Relaxed structures: Cu2MgSnS4

In Cu2MgSnS4, every Mg atom was replaced by Mn, Cd or Hg. Each began in the structure of Cu2MgSnS4, and the atoms and the lattice relaxed within its symmetry.

Cu2MgSnS4 (I-4), relaxed in PBEsol (our DFT code):
{"group": "I-4", "cell": {"a": 5.423, "c": 10.999}, "sites": [["Cu", "2a", 0, 0, 0], ["Cu", "2d", 0, 0.5, 0.75], ["Mg", "2b", 0, 0, 0.5], ["S", "8g", 0.2238, 0.7504, 0.8755], ["Sn", "2c", 0, 0.5, 0.25]]}

Cu2MgSnS4 (I-4), relaxed in vdW-DF3-opt2 (Quantum ESPRESSO):
{"group": "I-4", "cell": {"a": 5.466, "c": 11.075}, "sites": [["Cu", "2a", 0, 0, 0], ["Cu", "2d", 0, 0.5, 0.75], ["Mg", "2b", 0, 0, 0.5], ["S", "8g", 0.2261, 0.7491, 0.8761], ["Sn", "2c", 0, 0.5, 0.25]]}

Cu2MnSnS4 (I-4), spin-polarized, not the ground state, relaxed in PBEsol (our DFT code):
{"group": "I-4", "cell": {"a": 5.383, "c": 10.829}, "sites": [["Cu", "2a", 0, 0, 0], ["Cu", "2d", 0, 0.5, 0.75], ["Mn", "2b", 0, 0, 0.5], ["S", "8g", 0.229, 0.7422, 0.8792], ["Sn", "2c", 0, 0.5, 0.25]]}

Cu2CdSnS4 (I-4), relaxed in PBEsol (our DFT code):
{"group": "I-4", "cell": {"a": 5.475, "c": 11.043}, "sites": [["Cd", "2b", 0, 0, 0.5], ["Cu", "2a", 0, 0, 0], ["Cu", "2d", 0, 0.5, 0.75], ["S", "8g", 0.2167, 0.756, 0.8731], ["Sn", "2c", 0, 0.5, 0.25]]}

Cu2HgSnS4 (I-4), relaxed in PBEsol (our DFT code):
{"group": "I-4", "cell": {"a": 5.493, "c": 11.037}, "sites": [["Cu", "2a", 0, 0, 0], ["Cu", "2d", 0, 0.5, 0.75], ["Hg", "2b", 0, 0, 0.5], ["S", "8g", 0.2136, 0.7578, 0.8724], ["Sn", "2c", 0, 0.5, 0.25]]}

Cu2HgSnS4 (I-4), relaxed in vdW-DF3-opt2 (Quantum ESPRESSO):
{"group": "I-4", "cell": {"a": 5.548, "c": 11.152}, "sites": [["Cu", "2a", 0, 0, 0], ["Cu", "2d", 0, 0.5, 0.75], ["Hg", "2b", 0, 0, 0.5], ["S", "8g", 0.2132, 0.7589, 0.872], ["Sn", "2c", 0, 0.5, 0.25]]}

Cu2MnSnS4 (I-4), held on the lattice of Cu2MgSnS4, spin-polarized, relaxed in PBEsol (our DFT code):
{"group": "I-4", "cell": {"a": 5.423, "c": 10.999}, "sites": [["Cu", "2a", 0, 0, 0], ["Cu", "2d", 0, 0.5, 0.75], ["Mn", "2b", 0, 0, 0.5], ["S", "8g", 0.2295, 0.7431, 0.8787], ["Sn", "2c", 0, 0.5, 0.25]]}
